Relaxed structures: MnGa4

In MnGa4, one Mn atom in 6 was replaced by Cr or Cu. All runs used one cell of 30 atoms, in which the atoms and the lattice relaxed.

MnGa4 (R-3m), spin-polarized, relaxed in PBEsol:
{"group": "R-3m", "cell": {"a": 7.803, "c": 4.776}, "sites": [["Ga", "3b", 0, 0, 0.5], ["Ga", "9d", 0, 0.5, 0.5], ["Mn", "3a", 0, 0, 0]]}

MnGa4 (started in R-3m), spin-polarized, relaxed in r2SCAN:
{"group": "Im-3m", "cell": {"a": 5.571}, "sites": [["Ga", "8c", 0.25, 0.25, 0.25], ["Mn", "2a", 0, 0, 0]]}

Cr substituting for Mn in MnGa4 (R-3m), 1 in 6, spin-polarized, relaxed in PBEsol:
{"group": "P-3m1", "cell": {"a": 7.814, "c": 9.564}, "sites": [["Cr", "1a", 0, 0, 0], ["Ga", "2c", 0, 0, 0.2506], ["Ga", "2d", "1/3", "2/3", 0.4175], ["Ga", "2d", "1/3", "2/3", 0.9178], ["Ga", "6i", 0.0003, 0.5002, 0.2509], ["Ga", "6i", 0.1667, 0.3333, 0.5828], ["Ga", "6i", 0.1671, 0.3343, 0.0839], ["Mn", "1b", 0, 0, 0.5], ["Mn", "2d", "1/3", "2/3", 0.1683], ["Mn", "2d", "1/3", "2/3", 0.6678]]}

Cr substituting for Mn in MnGa4 (R-3m), 1 in 6, spin-polarized, relaxed in r2SCAN:
{"group": "P-3m1", "cell": {"a": 7.888, "c": 9.662}, "sites": [["Cr", "1a", 0, 0, 0], ["Ga", "2c", 0, 0, 0.2504], ["Ga", "2d", "1/3", "2/3", 0.4174], ["Ga", "2d", "1/3", "2/3", 0.9177], ["Ga", "6i", 0.0004, 0.5002, 0.2508], ["Ga", "6i", 0.1666, 0.3333, 0.5829], ["Ga", "6i", 0.167, 0.3339, 0.0838], ["Mn", "1b", 0, 0, 0.5], ["Mn", "2d", "1/3", "2/3", 0.168], ["Mn", "2d", "1/3", "2/3", 0.6674]]}

Cu substituting for Mn in MnGa4 (R-3m), 1 in 6, spin-polarized, relaxed in PBEsol:
{"group": "P-3m1", "cell": {"a": 7.823, "c": 9.581}, "sites": [["Cu", "1a", 0, 0, 0], ["Ga", "2c", 0, 0, 0.2513], ["Ga", "2d", "1/3", "2/3", 0.417], ["Ga", "2d", "1/3", "2/3", 0.9166], ["Ga", "6i", 0.0021, 0.501, 0.7528], ["Ga", "6i", 0.1663, 0.3325, 0.5855], ["Ga", "6i", 0.1683, 0.3367, 0.0832], ["Mn", "1b", 0, 0, 0.5], ["Mn", "2d", "1/3", "2/3", 0.1697], ["Mn", "2d", "1/3", "2/3", 0.6654]]}

Cu substituting for Mn in MnGa4 (R-3m), 1 in 6, spin-polarized, relaxed in r2SCAN:
{"group": "P-3m1", "cell": {"a": 7.909, "c": 9.683}, "sites": [["Cu", "1a", 0, 0, 0], ["Ga", "2c", 0, 0, 0.2504], ["Ga", "2d", "1/3", "2/3", 0.4169], ["Ga", "2d", "1/3", "2/3", 0.9169], ["Ga", "6i", 0.0021, 0.5011, 0.7526], ["Ga", "6i", 0.1663, 0.3326, 0.5852], ["Ga", "6i", 0.1681, 0.3361, 0.0821], ["Mn", "1b", 0, 0, 0.5], ["Mn", "2d", "1/3", "2/3", 0.1688], ["Mn", "2d", "1/3", "2/3", 0.6666]]}
